Relaxed structures: MgZnO2

In MgZnO2, every Zn atom was replaced by Ca or Ge. Each began in the structure of MgZnO2, and the atoms and the lattice relaxed within its symmetry.

MgCaO2 (R-3m), relaxed in LDA (GPAW):
{"group": "R-3m", "cell": {"a": 3.148, "c": 15.447}, "sites": [["Ca", "3b", 0, 0, 0.5], ["Mg", "3a", 0, 0, 0], ["O", "6c", 0, 0, 0.258]]}
